Relaxed structures: ZnSiAsSb

Biaxial strain was applied to ZnSiAsSb in the (0001) plane. Positive strain is tensile. Indices refer to the conventional cell of the ordered crystal (R3m). The atoms and the rest of the lattice relaxed, so that the only stress is the imposed one.

ZnSiAsSb (R3m), unstable to distortion according to a learned potential, relaxed in PBE (GPAW):
{"group": "R3m", "cell": {"a": 4.171, "c": 20.422}, "sites": [["As", "3a", 0, 0, 0.6238], ["Sb", "3a", 0, 0, 0.125], ["Si", "3a", 0, 0, 0.9998], ["Zn", "3a", 0, 0, 0.5014]]}

ZnSiAsSb (R3m), -1% biaxial strain in the (0001) plane, relaxed in PBE (GPAW):
{"group": "R3m", "cell": {"a": 4.13, "c": 20.546}, "sites": [["As", "3a", 0, 0, 0.6236], ["Sb", "3a", 0, 0, 0.1242], ["Si", "3a", 0, 0, 0.9999], ["Zn", "3a", 0, 0, 0.5023]]}

ZnSiAsSb (R3m), -0.5% biaxial strain in the (0001) plane, relaxed in PBE (GPAW):
{"group": "R3m", "cell": {"a": 4.151, "c": 20.483}, "sites": [["As", "3a", 0, 0, 0.3763], ["Sb", "3a", 0, 0, 0.8754], ["Si", "3a", 0, 0, 0.0002], ["Zn", "3a", 0, 0, 0.4981]]}

ZnSiAsSb (R3m), +0.5% biaxial strain in the (0001) plane, relaxed in PBE (GPAW):
{"group": "R3m", "cell": {"a": 4.192, "c": 20.361}, "sites": [["As", "3a", 0, 0, 0.6239], ["Sb", "3a", 0, 0, 0.1254], ["Si", "3a", 0, 0, 0.9997], ["Zn", "3a", 0, 0, 0.501]]}

ZnSiAsSb (R3m), +1% biaxial strain in the (0001) plane, relaxed in PBE (GPAW):
{"group": "R3m", "cell": {"a": 4.213, "c": 20.304}, "sites": [["As", "3a", 0, 0, 0.3761], ["Sb", "3a", 0, 0, 0.8742], ["Si", "3a", 0, 0, 0.0003], ["Zn", "3a", 0, 0, 0.4994]]}

ZnSiAsSb (R3m), +1% biaxial strain in the (0001) plane, other dimensions held, relaxed in PBE (GPAW):
{"group": "R3m", "cell": {"a": 4.213, "c": 20.422}, "sites": [["As", "3a", 0, 0, 0.3761], ["Sb", "3a", 0, 0, 0.8745], ["Si", "3a", 0, 0, 0.0002], ["Zn", "3a", 0, 0, 0.4992]]}
